Crystal record: InAl2GaP2Bi2 (Amm2)

This crystal was modelled from InGa3P2As2 (Amm2; itself made from GaAs by substitution) by replacing As by Bi, then replacing 66.7% of the Ga by Al in an ordered pattern.

How was it computed?
r2SCAN: meta-GGA DFT (our DFT code), gave the structure
HSE06: hybrid DFT (our DFT code), relaxed for itself
PBEsol: plane-wave DFT (our DFT code), relaxed for itself

Computing times, on virtual CPUs of a shared AMD EPYC server
Method | k-points | One run
r2SCAN (our DFT code) | 9×6×6 | 94 s on 1 CPU
PBEsol (our DFT code) | 9×6×6 | 67 s on 1 CPU
r2SCAN+D4 (VASP) | 9×6×6 | not given
HSE06 (our DFT code) | 9×6×6 | 62 s on 8 CPUs
One run is the wall time to compute the 8-atom cell from scratch, at fixed geometry with those k-points, plus any analysis of its bands, orbitals and charges, which differs between methods.

The formation energy's elemental references include orthorhombic P. HSE06 tends to make a metal's bands too wide and its moments too large, so a GGA is often nearer to measurement. The density of states is a broadened average over interpolated bands, and can be 20% or more from the value at the Fermi level itself.

Where are the atoms?
The crystal is orthorhombic (Amm2). Its primitive cell in JSON:
{"lattice_angstrom": [[4.258, 0.0, 0.0], [0.0, 4.2082, 6.0532], [0.0, -4.2082, 6.0532]], "species": ["P", "P", "Ga", "Al", "Al", "Bi", "Bi", "In"], "fractional": [[0.5, 0.363, 0.363], [0.5, 0.8763, 0.8763], [0.0, 0.9858, 0.9858], [0.5, 0.5187, 0.0144], [0.5, 0.0144, 0.5187], [0.0, 0.8862, 0.3742], [0.0, 0.3742, 0.8862], [0.0, 0.4813, 0.4813]]}

What does the calculation predict?
Property | r2SCAN | HSE06 | PBEsol
Formation energy (eV/atom) | −0.186 | −0.186 | −0.067
Volume per atom (Å³) | 27.12 | 27.03 | 26.86
Bulk modulus (GPa) | n/a | 58 | 55
Density of states within 0.4 eV of E_F (states/eV per atom) | 0.06 | 0.04 | 0.11
Shear modulus (GPa) | n/a | 32 | 26
Debye temperature from elasticity (K) | n/a | 266 | 240

It has no band gap in r2SCAN. It has none in HSE06 either.

What is known of its stability?
At 0 K, r2SCAN finds no imaginary vibration at the zone centre.